Relaxed structures from a DFT study of Hf on Si's site in Si3N4 (P31c)

They can include metastable forms and reference structures, such as a clean host or a free molecule. Learned potentials proposed many of the starting structures, and made any amorphous part.

A periodic cell (HfN48Si35, charge +2), relaxed in DD-RSH-CAM:
84
Lattice="3.8763 -6.7139 5.6197 -7.7525 0 5.6197 -3.8763 -6.7139 -5.6197" pbc="T T T"
N -3.86 -6.675 -4.015
N -2.671 -8.844 -2.657
N -6.336 -6.665 -2.584
N -2.658 -4.535 -2.623
N -1.795 -11.24 -1.4
Si -3.504 -8.309 -1.256
N -1.18 -6.458 -1.329
N -8.774 -6.343 -1.269
N -1.151 -2.595 -1.256
N -4.864 -9.43 -1.206
N -3.921 -6.662 -1.205
Si -2.631 -5.52 -1.214
N -5.592 -4.386 -1.158
Si -5.54 -6.123 -1.144
Si -0.862 -7.547 -0.053
Si -6.162 -9.589 -0.003
Si -7.983 -7.261 -0.007
Si -2.283 -2.877 0.019
N -2.409 -8.605 0.118
Si -5.19 -3.242 0.081
N -6.337 -6.768 0.21
N -2.704 -4.547 0.205
Hf -2.735 -10.808 0.303
N -5.475 -9.028 1.506
N -8.778 -7.002 1.513
N -1.667 -2.263 1.544
Si 0.29 -11.668 1.61
N -1.253 -10.895 1.643
Si -10.302 -7.809 1.592
Si -5.518 -7.281 1.633
N -1.116 -6.977 1.55
N -5.027 -4.078 1.581
Si -1.61 -0.527 1.649
Si -2.605 -7.778 1.721
N -3.908 -6.683 1.658
Si -3.559 -4.986 1.654
N -3.817 -11.172 2.382
N 0.014 -4.483 2.406
N -7.748 -4.517 2.591
Si 1.573 -3.825 2.723
Si -4.103 -12.881 2.82
Si -5.204 -10.146 2.802
Si -7.994 -6.197 2.834
Si -0.207 -6.161 2.755
Si -6.182 -3.855 2.848
Si -9.066 -3.454 2.846
Si -1.295 -3.439 2.783
N -6.471 -11.302 2.993
Si -2.249 -10.519 2.973
N -2.651 -8.848 3.04
N 1.39 -6.807 2.958
N -6.348 -6.72 3.009
N -2.592 -4.568 3.017
N -6.536 -2.158 3.026
N -4.91 -9.417 4.338
N -0.974 -6.335 4.341
Si 2.259 -6.23 4.321
Si -6.457 -12.258 4.44
N -3.836 -6.707 4.427
Si -5.497 -6.203 4.411
Si -2.541 -5.565 4.432
N -5.56 -4.457 4.371
Si -7.41 -1.709 4.444
Si -3.519 -8.4 4.475
N -3.845 -2.233 5.289
N 0.031 -8.918 5.352
N -7.105 -8.24 5.362
Si -6.041 -9.574 5.638
Si -0.243 -7.251 5.622
Si -5.195 -3.284 5.594
N -6.261 -7.064 5.728
N -6.645 -11.178 5.777
N -2.57 -8.778 5.843
N 1.392 -6.571 5.845
N -2.631 -4.562 5.827
N -6.454 -2.098 5.805
N -5.01 -4.102 7.116
N -5.404 -9.091 7.163
Si -5.466 -7.383 7.245
N -1.028 -6.987 7.158
Si -3.542 -5.014 7.237
Si -2.552 -7.828 7.283
N -3.871 -6.706 7.261
N -3.86 -6.721 10.046

A periodic cell (HfN48Si35, charge +1, net moment 1 μB), relaxed in DD-RSH-CAM:
84
Lattice="3.8763 -6.7139 5.6197 -7.7525 0 5.6197 -3.8763 -6.7139 -5.6197" pbc="T T T"
N -3.859 -6.675 -4.02
N -2.662 -8.841 -2.658
N -6.34 -6.671 -2.59
N -2.664 -4.54 -2.628
N -1.713 -11.254 -1.458
N -1.174 -6.443 -1.324
N -8.78 -6.349 -1.266
N -1.146 -2.608 -1.255
N -4.862 -9.435 -1.193
Si -3.476 -8.337 -1.232
N -3.92 -6.676 -1.211
Si -5.534 -6.122 -1.156
Si -2.64 -5.527 -1.22
N -5.597 -4.385 -1.174
Si -6.154 -9.584 0.008
Si -0.883 -7.548 -0.045
Si -7.981 -7.26 -0.01
Si -2.282 -2.882 0.022
N -2.395 -8.564 0.131
Si -5.196 -3.25 0.066
N -6.336 -6.76 0.205
N -2.707 -4.553 0.203
Hf -2.828 -10.906 0.262
N -5.527 -9.013 1.533
N -8.773 -7.006 1.514
N -1.664 -2.27 1.546
Si 0.253 -11.653 1.605
N -1.267 -10.897 1.635
Si -10.303 -7.809 1.594
Si -5.526 -7.274 1.636
N -1.118 -6.962 1.564
N -5.027 -4.08 1.574
Si -1.608 -0.527 1.642
Si -2.607 -7.788 1.713
N -3.914 -6.682 1.668
Si -3.557 -4.99 1.654
N -3.841 -11.164 2.43
N 0.028 -4.479 2.418
N -7.752 -4.514 2.581
Si 1.6 -3.825 2.74
Si -4.102 -12.866 2.824
Si -5.208 -10.136 2.814
Si -7.998 -6.194 2.837
Si -0.196 -6.157 2.758
Si -6.184 -3.857 2.839
Si -9.076 -3.46 2.844
Si -1.282 -3.439 2.791
Si -2.258 -10.511 2.939
N -6.474 -11.302 2.997
N 1.39 -6.826 2.959
N -6.349 -6.704 3.013
N -2.588 -4.566 3.018
N -6.533 -2.162 3.023
N -2.656 -8.835 3.051
N -4.926 -9.393 4.349
Si 2.277 -6.213 4.307
Si -6.463 -12.257 4.444
N -3.831 -6.698 4.435
N -0.958 -6.321 4.355
Si -5.493 -6.197 4.413
Si -2.533 -5.56 4.435
N -5.558 -4.451 4.362
Si -7.407 -1.714 4.444
Si -3.521 -8.396 4.477
N -3.84 -2.231 5.28
N 0.029 -8.927 5.35
N -7.112 -8.222 5.373
Si -6.056 -9.567 5.643
Si -0.229 -7.26 5.624
Si -5.188 -3.279 5.586
N -6.251 -7.059 5.729
N -6.643 -11.175 5.781
N -2.571 -8.779 5.846
N 1.406 -6.605 5.826
N -2.625 -4.56 5.832
N -6.45 -2.1 5.803
N -5.008 -4.1 7.094
N -5.407 -9.091 7.166
Si -5.465 -7.383 7.247
N -1.02 -6.989 7.159
Si -3.545 -5.008 7.242
Si -2.546 -7.826 7.283
N -3.867 -6.705 7.264
N -3.849 -6.736 10.045

A periodic cell (HfN48Si35), relaxed in DD-RSH-CAM:
84
Lattice="3.8763 -6.7139 5.6197 -7.7525 0 5.6197 -3.8763 -6.7139 -5.6197" pbc="T T T"
N -3.857 -6.753 -3.97
N -2.671 -8.899 -2.587
N -6.337 -6.68 -2.583
N -2.564 -4.616 -2.589
N -5.053 -9.334 -1.292
N -1.02 -6.372 -1.26
N -1.153 -2.627 -1.265
Si -3.605 -8.389 -1.189
N -3.89 -6.679 -1.194
N -8.8 -6.375 -1.247
Si -5.521 -6.116 -1.15
Si -2.554 -5.58 -1.151
N -5.627 -4.388 -1.184
Hf -1.289 -10.074 -0.064
Si -6.182 -9.589 0.005
Si -7.98 -7.254 0.013
Si -0.174 -7.177 0.01
Si -5.229 -3.254 0.041
Si -2.309 -2.882 0.011
N -2.753 -8.734 0.229
N -6.333 -6.748 0.227
N -2.69 -4.563 0.223
N -5.572 -9.021 1.544
N -8.779 -7.013 1.549
N -1.05 -7.022 1.517
N -1.685 -2.314 1.539
Si -2.596 -7.807 1.645
N -5.026 -4.068 1.555
Si -1.631 -0.577 1.648
Si 0.325 -11.771 1.717
Si -10.293 -7.864 1.651
Si -5.516 -7.284 1.659
N -3.902 -6.682 1.675
Si -3.573 -4.997 1.655
N -1.14 -10.928 1.753
N -0.04 -4.518 2.446
N -3.874 -11.185 2.52
N -7.732 -4.474 2.503
Si 1.527 -3.885 2.703
Si -4.104 -12.862 2.834
Si -5.22 -10.156 2.81
Si -0.241 -6.203 2.808
Si -7.972 -6.15 2.828
Si -6.173 -3.817 2.809
Si -1.354 -3.455 2.802
Si -9.068 -3.437 2.816
Si -2.319 -10.543 2.9
N -6.507 -11.311 3.019
N -2.667 -8.84 3.031
N 1.346 -6.867 2.999
N -6.33 -6.674 3.044
N -2.627 -4.604 3.03
N -6.551 -2.138 3.025
N 2.179 -4.62 4.082
N -4.98 -9.365 4.346
N -5.54 -4.381 4.321
Si -6.481 -12.305 4.441
N -1.029 -6.41 4.352
Si 2.217 -6.283 4.362
Si -3.542 -8.401 4.457
N -3.869 -6.705 4.467
Si -5.489 -6.107 4.456
Si -2.554 -5.584 4.457
Si -7.423 -1.726 4.46
N -7.571 -8.777 5.215
N -0.002 -8.949 5.334
N -3.867 -2.214 5.304
Si -6.128 -9.567 5.609
Si -0.23 -7.268 5.638
Si -5.196 -3.261 5.588
N -6.718 -11.232 5.804
N -2.611 -8.789 5.846
N 1.428 -6.763 5.822
N -2.672 -4.562 5.833
N -6.479 -2.12 5.835
N -6.301 -6.618 5.876
N -5.504 -9.045 7.133
N -5.037 -4.086 7.094
Si -5.502 -7.305 7.24
N -1.028 -7.002 7.173
Si -2.561 -7.816 7.276
N -3.881 -6.7 7.283
Si -3.574 -4.999 7.254
N -3.88 -6.758 10.068

A periodic cell (HfN48Si35, charge -1, net moment 1 μB), relaxed in DD-RSH-CAM:
84
Lattice="3.8763 -6.7139 5.6197 -7.7525 0 5.6197 -3.8763 -6.7139 -5.6197" pbc="T T T"
N -3.873 -6.751 -3.978
N -2.708 -8.89 -2.627
N -6.34 -6.689 -2.572
N -2.545 -4.654 -2.607
N -5.044 -9.346 -1.297
N -1.016 -6.383 -1.258
N -1.155 -2.64 -1.269
Si -3.578 -8.413 -1.174
N -3.886 -6.694 -1.19
N -8.791 -6.373 -1.247
Si -2.551 -5.593 -1.16
Si -5.516 -6.125 -1.145
N -5.665 -4.401 -1.14
Hf -1.208 -10.216 -0.054
Si -6.173 -9.588 -0.002
Si -7.976 -7.253 0.012
Si -0.177 -7.209 0.011
Si -2.317 -2.884 0.004
Si -5.239 -3.256 0.051
N -2.73 -8.782 0.228
N -6.329 -6.758 0.233
N -2.696 -4.568 0.215
N -5.58 -9.025 1.546
N -8.781 -7.02 1.545
N -1.045 -7.035 1.519
N -1.703 -2.311 1.533
Si -10.311 -7.852 1.635
Si -2.586 -7.838 1.621
N -5.023 -4.071 1.561
Si -1.642 -0.573 1.648
Si 0.289 -11.769 1.699
Si -5.51 -7.29 1.663
N -3.895 -6.693 1.67
Si -3.57 -5.008 1.65
N -1.09 -10.846 1.886
N -0.063 -4.52 2.407
N -3.868 -11.179 2.533
N -7.731 -4.478 2.499
Si 1.499 -3.86 2.64
Si -4.099 -12.856 2.834
Si -5.214 -10.151 2.819
Si -7.978 -6.154 2.828
Si -0.229 -6.211 2.807
Si -6.176 -3.82 2.806
Si -9.077 -3.45 2.809
Si -1.361 -3.455 2.793
Si -2.315 -10.519 2.938
N -6.501 -11.31 3.019
N -2.681 -8.823 3.043
N 1.352 -6.862 3.041
N -6.329 -6.673 3.044
N -2.639 -4.6 3.031
N -6.555 -2.142 3.019
N 2.159 -4.587 3.972
N -4.973 -9.353 4.35
N -5.547 -4.38 4.315
N -1.036 -6.402 4.351
Si 2.244 -6.191 4.423
Si -7.436 -1.718 4.447
Si -6.474 -12.302 4.451
Si -3.544 -8.387 4.46
N -3.876 -6.694 4.473
Si -5.5 -6.108 4.468
Si -2.559 -5.577 4.456
N -7.556 -8.788 5.211
N -0.014 -8.953 5.334
N -3.859 -2.21 5.288
Si -6.121 -9.56 5.616
Si -0.236 -7.267 5.632
Si -5.196 -3.247 5.562
N -6.676 -11.225 5.812
N 1.405 -6.758 5.837
N -2.673 -4.557 5.833
N -6.479 -2.108 5.815
N -2.611 -8.777 5.853
N -6.304 -6.625 5.889
N -5.498 -9.036 7.145
N -5.037 -4.07 7.055
N -1.031 -6.998 7.174
Si -2.567 -7.805 7.281
Si -5.512 -7.296 7.276
N -3.886 -6.69 7.284
Si -3.581 -4.988 7.257
N -3.867 -6.755 10.053

A periodic cell (HfN48Si35, charge -2), relaxed in DD-RSH-CAM:
84
Lattice="3.8763 -6.7139 5.6197 -7.7525 0 5.6197 -3.8763 -6.7139 -5.6197" pbc="T T T"
N -3.785 -6.863 -4.01
Si -3.49 -5.183 -3.913
N -2.676 -8.907 -2.628
N -6.362 -6.724 -2.572
N -2.529 -4.629 -2.605
N -5.062 -9.31 -1.321
Si -3.624 -8.324 -1.274
N -3.914 -6.611 -1.283
N -8.782 -6.366 -1.26
N -1.01 -6.381 -1.261
N -5.623 -4.3 -1.265
N -1.153 -2.621 -1.263
Si -5.528 -6.021 -1.213
Si -2.547 -5.574 -1.156
Si -6.154 -9.566 0.003
Si -7.939 -7.234 -0.007
Si -0.21 -7.201 0.047
Si -5.259 -3.245 0.012
Si -2.322 -2.863 0.017
N -2.786 -8.6 0.095
Hf -1.372 -10.079 0.23
N -6.304 -6.701 0.2
N -2.678 -4.553 0.215
N -5.574 -8.997 1.549
N -8.743 -7.028 1.538
N -1.061 -6.999 1.545
N -5.021 -4.074 1.534
N -1.696 -2.301 1.534
Si -10.24 -7.924 1.622
Si -5.469 -7.253 1.637
Si -3.56 -5.04 1.64
Si -1.604 -0.535 1.65
Si -2.526 -8.014 1.66
N -3.863 -6.706 1.676
N -1.162 -11.389 1.789
N -3.849 -11.131 2.509
N -7.716 -4.468 2.508
N -0.037 -4.503 2.458
Si -2.232 -10.348 2.7
Si -4.075 -12.804 2.821
Si -5.186 -10.12 2.833
Si -7.959 -6.152 2.828
Si -0.254 -6.186 2.813
Si 1.536 -3.883 2.771
Si -6.154 -3.81 2.798
Si -9.057 -3.436 2.818
Si -1.363 -3.445 2.789
N -6.485 -11.295 3.027
N 1.357 -6.818 3.01
N -6.317 -6.663 3.035
N -2.635 -4.599 3.028
N -6.542 -2.131 3.037
N -2.793 -8.735 3.188
N 2.116 -4.571 4.188
N -5.538 -4.37 4.32
Si -6.46 -12.294 4.446
N -5.048 -9.339 4.396
N -1.032 -6.385 4.371
Si 2.217 -6.227 4.387
N -3.905 -6.654 4.548
Si -5.513 -6.093 4.467
Si -2.567 -5.571 4.46
Si -7.424 -1.713 4.463
Si -3.628 -8.361 4.565
N -0.023 -8.935 5.342
N -7.628 -8.82 5.347
N -3.848 -2.207 5.312
Si -0.23 -7.255 5.645
Si -5.17 -3.27 5.593
Si -6.174 -9.593 5.656
N -6.642 -11.277 5.838
N 1.433 -6.793 5.813
N -2.67 -4.537 5.836
N -6.45 -2.142 5.801
N -2.638 -8.78 5.907
N -6.322 -6.63 5.877
N -5.031 -4.082 7.12
N -5.5 -9.03 7.157
N -1.029 -6.969 7.177
Si -2.552 -7.793 7.305
Si -5.509 -7.287 7.255
N -3.88 -6.684 7.308
Si -3.558 -4.982 7.269
N -3.875 -6.74 10.066

A periodic cell (HfN48Si35, charge -3, net moment 1 μB), relaxed in DD-RSH-CAM:
84
Lattice="3.8763 -6.7139 5.6197 -7.7525 0 5.6197 -3.8763 -6.7139 -5.6197" pbc="T T T"
Si -5.439 -6.966 -3.967
N -3.686 -6.842 -3.994
N -2.629 -8.906 -2.579
N -2.582 -4.592 -2.591
N -6.417 -6.822 -2.487
N -5.01 -9.318 -1.28
N -1.024 -6.352 -1.257
N -5.595 -4.335 -1.292
N -1.149 -2.609 -1.26
Si -3.557 -8.351 -1.197
N -3.899 -6.639 -1.226
N -8.802 -6.393 -1.245
Si -5.533 -6.063 -1.203
Si -2.566 -5.543 -1.151
Si -6.133 -9.568 0.012
Si -7.933 -7.247 -0.003
Si -0.215 -7.198 0.029
Si -5.261 -3.252 -0.021
Si -2.304 -2.792 0.056
N -2.718 -8.637 0.2
N -6.308 -6.694 0.226
N -2.675 -4.513 0.225
Hf -1.266 -10.135 0.284
N -1.064 -6.974 1.541
N -5.045 -4.055 1.525
N -5.562 -8.992 1.561
N -8.696 -7.061 1.556
Si -3.563 -4.966 1.642
N -1.667 -2.222 1.551
N -1.37 -11.841 1.71
Si 0.327 -11.826 1.699
Si -10.206 -7.93 1.652
Si -2.591 -7.842 1.677
Si -5.49 -7.247 1.653
N -3.89 -6.638 1.68
N -3.849 -11.166 2.527
N -7.743 -4.46 2.515
N -0.026 -4.475 2.473
Si -2.178 -10.444 2.647
Si -4.083 -12.841 2.847
Si -5.162 -10.131 2.842
Si -0.243 -6.158 2.809
Si -7.966 -6.147 2.834
Si 1.562 -3.881 2.799
Si -6.175 -3.803 2.796
Si -9.092 -3.418 2.825
Si -1.346 -3.378 2.78
N -6.476 -11.303 3.022
N 1.355 -6.807 2.984
N -6.318 -6.645 3.046
N -2.627 -4.556 3.03
N -6.549 -2.127 3.027
N -2.832 -8.745 3.095
N 2.159 -4.589 4.193
N -5.535 -4.361 4.313
Si -6.467 -12.302 4.444
N -5.039 -9.343 4.397
N -1.04 -6.383 4.355
Si 2.215 -6.241 4.372
Si -3.617 -8.366 4.504
N -3.896 -6.647 4.526
Si -5.506 -6.082 4.469
Si -2.562 -5.552 4.451
Si -7.418 -1.714 4.474
N -0.034 -8.945 5.331
N -7.617 -8.785 5.268
N -3.829 -2.218 5.312
Si -0.237 -7.269 5.63
Si -5.159 -3.269 5.597
Si -6.194 -9.581 5.654
N 1.419 -6.864 5.746
N -6.646 -11.27 5.812
N -2.661 -4.537 5.839
N -6.433 -2.144 5.811
N -2.637 -8.778 5.862
N -6.325 -6.61 5.873
N -5.492 -9.018 7.146
N -5.02 -4.082 7.124
Si -5.509 -7.281 7.239
N -1.034 -6.981 7.169
Si -2.556 -7.802 7.279
N -3.878 -6.684 7.29
Si -3.548 -4.984 7.271
N -3.876 -6.749 10.059

A periodic cell (HfN48Si35, charge -4), relaxed in DD-RSH-CAM:
84
Lattice="3.8763 -6.7139 5.6197 -7.7525 0 5.6197 -3.8763 -6.7139 -5.6197" pbc="T T T"
N -3.944 -6.705 -3.986
N -2.831 -8.803 -2.661
N -6.433 -6.674 -2.574
N -2.601 -4.643 -2.584
N -5.108 -9.341 -1.254
Si -3.624 -8.408 -1.176
N -3.945 -6.686 -1.174
N -8.83 -6.38 -1.201
N -1.047 -6.379 -1.233
Si -5.59 -6.141 -1.18
N -5.625 -4.404 -1.207
N -1.185 -2.68 -1.249
Si -2.602 -5.594 -1.146
Hf -1.253 -10.299 -0.421
Si -6.249 -9.625 0.036
Si -8.032 -7.245 0.012
Si -0.193 -7.228 0.036
Si -5.28 -3.292 0.037
Si -2.352 -2.865 0.029
N -2.692 -8.754 0.175
N -6.364 -6.753 0.244
N -2.722 -4.576 0.24
N -5.593 -9.04 1.562
Si -2.567 -7.854 1.597
Si -10.39 -7.821 1.602
N -8.826 -7.028 1.57
N -1.039 -7.021 1.553
N -5.069 -4.107 1.556
N -1.764 -2.336 1.583
Si 0.301 -11.731 1.653
N -1.059 -10.777 1.678
Si -5.534 -7.303 1.66
N -3.908 -6.72 1.671
Si -3.596 -5.028 1.669
Si -1.72 -0.582 1.689
N -3.693 -11.13 2.433
N -7.775 -4.494 2.508
N -0.131 -4.494 2.457
Si -4.318 -12.726 2.815
N -5.921 -11.7 2.762
Si -2.193 -10.497 2.841
Si -5.077 -10.197 2.763
Si -8.019 -6.174 2.84
Si -6.216 -3.833 2.815
Si -1.421 -3.46 2.842
Si -9.118 -3.449 2.824
Si -0.249 -6.159 2.854
Si 1.455 -3.842 2.856
N -2.642 -8.811 3.036
N -6.354 -6.677 3.048
N -6.604 -2.169 3.009
N 1.389 -6.666 3.072
N -2.7 -4.617 3.07
N -7.951 -11.212 3.598
Si -6.63 -12.207 4.337
N -4.976 -9.395 4.33
N -5.588 -4.389 4.323
Si -3.557 -8.414 4.443
N -1.072 -6.405 4.388
N -3.91 -6.724 4.477
Si -5.527 -6.114 4.488
Si -2.613 -5.574 4.535
Si -7.471 -1.729 4.455
Si 2.265 -6.05 4.563
N -7.566 -8.785 5.227
N -0.067 -9.009 5.296
N -3.922 -2.222 5.363
Si -6.147 -9.574 5.626
Si -0.26 -7.323 5.644
Si -5.264 -3.281 5.636
N 1.381 -6.958 5.834
N -6.528 -2.115 5.815
N -6.578 -11.247 5.851
N -2.66 -8.821 5.85
N -6.328 -6.627 5.902
N -2.806 -4.551 5.878
N -5.207 -4.106 7.091
N -5.548 -9.006 7.177
N -1.042 -7.095 7.158
Si -2.607 -7.809 7.276
Si -5.519 -7.241 7.318
N -3.902 -6.689 7.308
Si -3.692 -4.918 7.571
N -3.896 -6.82 10.109

A periodic cell (HfN48Si35, charge +1, net moment 1 μB), relaxed in DD-RSH-CAM:
84
Lattice="3.8763 -6.7139 5.6197 -7.7525 0 5.6197 -3.8763 -6.7139 -5.6197" pbc="T T T"
N -3.856 -6.752 -3.822
N -2.652 -8.929 -2.582
N -6.366 -6.68 -2.577
N -2.55 -4.591 -2.588
N -5.054 -9.35 -1.305
N -3.886 -6.683 -1.306
N -1.003 -6.369 -1.271
N -1.146 -2.622 -1.264
Si -3.599 -8.453 -1.206
N -8.804 -6.375 -1.244
Si -5.576 -6.091 -1.162
Si -2.496 -5.544 -1.164
N -5.635 -4.38 -1.191
Hf -1.27 -10.075 -0.068
Si -6.182 -9.598 0.001
Si -7.983 -7.263 0.005
Si -0.163 -7.176 0.008
Si -5.235 -3.245 0.039
Si -2.312 -2.874 -0.001
N -2.745 -8.72 0.208
N -6.329 -6.753 0.215
N -2.693 -4.564 0.211
N -5.573 -9.023 1.537
N -1.045 -7.023 1.51
N -1.688 -2.322 1.537
Si -2.588 -7.803 1.631
Si -5.516 -7.292 1.648
N -8.771 -7.013 1.55
N -3.902 -6.677 1.589
Si -3.578 -4.989 1.645
N -5.026 -4.06 1.55
Si 0.324 -11.72 1.736
Si -10.253 -7.891 1.677
Si -1.673 -0.599 1.672
N -1.151 -10.922 1.757
N -0.036 -4.53 2.447
N -3.885 -11.18 2.519
N -7.723 -4.466 2.5
Si 1.537 -3.919 2.699
Si -4.133 -12.853 2.828
Si -5.228 -10.149 2.815
Si -0.24 -6.216 2.81
Si -7.951 -6.141 2.817
Si -6.164 -3.81 2.812
Si -1.358 -3.477 2.79
Si -9.045 -3.415 2.808
Si -2.336 -10.528 2.895
N -6.508 -11.315 3.029
N -2.678 -8.828 3.018
N 1.352 -6.868 3.012
N -6.315 -6.67 3.032
N -2.631 -4.619 3.021
N -6.555 -2.133 3.036
N 2.186 -4.63 4.089
N -4.979 -9.362 4.348
N -5.539 -4.379 4.321
N -3.87 -6.705 4.447
N -1.03 -6.409 4.353
Si 2.216 -6.289 4.38
Si -6.478 -12.301 4.456
Si -3.544 -8.398 4.454
Si -5.486 -6.104 4.454
Si -2.555 -5.587 4.456
Si -7.417 -1.727 4.478
N -7.566 -8.774 5.212
N -0.006 -8.946 5.333
N -3.866 -2.22 5.306
Si -6.124 -9.563 5.611
Si -0.238 -7.266 5.639
Si -5.194 -3.269 5.59
N -6.718 -11.234 5.82
N -2.613 -8.782 5.846
N 1.428 -6.769 5.841
N -2.674 -4.566 5.832
N -6.294 -6.619 5.875
N -6.474 -2.116 5.854
N -5.499 -9.035 7.129
N -5.029 -4.094 7.092
Si -5.502 -7.299 7.247
N -1.037 -7.003 7.17
Si -2.567 -7.817 7.282
N -3.882 -6.7 7.305
Si -3.567 -5.003 7.259
N -3.878 -6.758 10.15
